Relaxed structures: BaFI

One point defect at a time was put into BaFI: F vacancy; I vacancy; I interstitial. The perfect cell has 24 atoms. Its lattice was held, and the atoms relaxed.

A neutral F vacancy in BaFI (P4/nmm), 24-atom cell, spin-polarized, relaxed in PBEsol (GPAW):
{"group": "I-4m2", "cell": {"a": 9.231, "c": 15.807}, "sites": [["Ba", "8i", 0, 0.2447, 0.837], ["Ba", "8i", 0, 0.2503, 0.3361], ["F", "2c", 0, 0.5, 0.25], ["F", "4e", 0, 0, 0.2505], ["F", "8h", 0.249, 0.251, 0.25], ["I", "8i", 0, 0.2518, 0.0735], ["I", "8i", 0, 0.253, 0.5771]]}

A neutral I vacancy in BaFI (P4/nmm), 24-atom cell, spin-polarized, relaxed in PBEsol (GPAW):
{"group": "I4mm", "cell": {"a": 9.231, "c": 15.807}, "sites": [["Ba", "2a", 0, 0, 0.0809], ["Ba", "2a", 0, 0, 0.587], ["Ba", "4b", 0, 0.5, 0.086], ["Ba", "8c", 0.2475, 0.2475, 0.4132], ["F", "8d", 0, 0.2492, 0.501], ["F", "8d", 0, 0.2524, 0.9987], ["I", "2a", 0, 0, 0.8253], ["I", "4b", 0, 0.5, 0.3244], ["I", "8c", 0.2454, 0.2454, 0.1776]]}

A neutral I interstitial in BaFI (P4/nmm), 24-atom cell, spin-polarized, relaxed in PBEsol (GPAW):
25
Lattice="0 9.2307 0 -9.2307 0 0 4.6153 4.6153 7.9034" pbc="T T T"
F -4.704 9.3 0.133
F 0.078 9.3 0.133
F -6.928 2.36 0.208
F -6.928 7.008 0.21
Ba -2.313 4.682 0.969
Ba -2.313 9.3 1.371
Ba -6.928 4.684 1.456
Ba -6.928 9.3 1.584
I -4.376 2.547 2.578
I -0.25 2.547 2.578
I -4.371 6.818 2.574
I -0.255 6.818 2.574
I 2.302 7.81 4.731
I 2.302 10.766 4.744
I 2.302 4.675 5.109
I -2.313 9.299 5.094
I -2.313 4.683 5.175
Ba -4.476 6.901 6.702
Ba -0.149 6.901 6.702
Ba -4.476 11.697 6.704
Ba -0.149 11.697 6.704
F -4.546 9.298 7.736
F -0.08 9.298 7.736
F 2.302 6.865 7.778
F 2.302 11.734 7.779
